Relaxed structures: In2S3

The amount of Mg in In2S3 was varied, by putting it in place of one In atom (4-fold site) in cells of 20 and 10 atoms. In each cell the atoms and the lattice relaxed.

Mg substituting for In (4-fold site) in In2S3 (Cc), 12.5% Mg, spin-polarized, relaxed in PBEsol (VASP):
20
Lattice="0.0268 -6.8857 -0.0316 -1.8239 3.4232 -6.1662 11.8301 -0.047 -0.5358" pbc="T T T"
S 7.964 0.36 -6.578
S 5.927 -2.707 -6.504
S 0.403 0.616 -6.053
Mg 1.83 -2.92 -4.223
S 8.237 -3.906 -4.054
In 7.991 0.535 -4.063
S 2.017 -0.486 -3.965
In 5.983 -2.912 -3.795
S 3.851 -4.151 -3.606
S 5.768 -0.407 -3.568
S 9.837 -0.838 -3.235
S -0.08 -3.96 -3.095
In 0.144 0.475 -2.784
In 3.959 -4.109 -1.107
S 6.18 -3.051 -1.01
In 5.822 -0.624 -1.044
In 0.136 -3.88 -0.616
S 3.683 -6.5 -0.513
In 9.838 -0.529 -0.539
S 0.326 -6.359 -0.264

Mg substituting for In (4-fold site) in In2S3 (Cc), 25% Mg, spin-polarized, relaxed in PBEsol (VASP):
10
Lattice="5.8397 -3.409 -0.3779 5.8493 3.4299 -0.2171 1.7429 -3.2718 6.2553" pbc="T T T"
S 7.861 0.632 -0.183
Mg 9.526 -2.726 1.814
S 9.712 -0.277 1.892
S 7.495 -3.714 2.766
S 5.645 -0.582 2.895
In 7.776 0.668 3
In 11.443 -3.911 5.021
In 7.579 -3.816 5.272
S 2.015 -2.89 5.811
S 5.429 -2.898 5.997
